MgScInZn (Pmmm)

MgScInZn was modelled from MgScInAl (Pmmm) by replacing Al by Zn.

Our DFT code relaxed the cell in r2SCAN, with our DFT code's soft PAW datasets, plane waves to 500 eV, Gaussian smearing of 0.1 eV. A copy was also relaxed with the hybrid HSE06 (our DFT code).

Computing times, on virtual CPUs of a shared AMD EPYC server
Method | k-points | One run
r2SCAN (our DFT code) | 8×8×8 | 27 s on 1 CPU
OFR2 (VASP) | 8×8×8 | not given
HSE06 (our DFT code) | 7×7×7 | 47 s on 2 CPUs
HSE12s (our DFT code) | 7×7×7 | 42 s on 2 CPUs
One run is the wall time to compute the 4-atom cell from scratch, at fixed geometry with those k-points, plus any analysis of its bands, orbitals and charges, which differs between methods.

The plasma energy is the unscreened one, from the bands' slopes on the Fermi surface, which was sampled on a fine grid of its own, and not on the k-mesh. It is not the plasmon's energy, which is shifted by transitions between bands. Among metals that have been measured, Drude fits to optical data mostly come within 10% of such values for simple and noble metals. They are up to about 40% lower for transition metals and their compounds, and lower still for strongly correlated ones. The mean over directions is a root mean square. The product ρλ of resistivity and mean free path follows from the Fermi surface alone, which was sampled on a fine grid of its own, and not on the k-mesh. It assumes one mean free path λ for all electrons, and gives neither ρ nor λ by itself. The smaller it is, the less resistivity a thin film's or wire's surfaces add. As a guide to real films it is rough: among metals that have been measured, fits to resistivity against thickness match it for some, and are larger for most, at times tenfold. The mean over directions is a harmonic one. HSE06 tends to make a metal's bands too wide and its moments too large, so a GGA is often nearer to measurement.

data_MgScInZn
_symmetry_space_group_name_H-M 'Pmmm'
_symmetry_Int_Tables_number 47
_cell_length_a 4.003
_cell_length_b 4.451
_cell_length_c 4.482
_cell_angle_alpha 90
_cell_angle_beta 90
_cell_angle_gamma 90
loop_
_atom_site_label
_atom_site_fract_x
_atom_site_fract_y
_atom_site_fract_z
Mg1 0 0.5 0.5
Zn1 0.5 0 0.5
Sc1 0 0 0
In1 0.5 0.5 0

At 0 K, PBEsol in the program VASP finds no imaginary vibration at the zone centre, though the machine-learned potential PET-OMat-S finds it unstable, with imaginary vibration in a supercell of 64 atoms (down to 43i cm⁻¹).

Method | Formation energy (eV/atom) | Volume per atom (Å³) | Drude plasma energy (mean over directions), in eV | Resistivity times mean free path, ρλ (mean over directions), in 10⁻¹⁶ Ω m²
r2SCAN | −0.339 | 19.97 | 5.58 | 11.9
HSE06 | −0.329 | 20.30 | n/a | n/a

It has no band gap in r2SCAN. It has none in HSE06 or HSE12s either.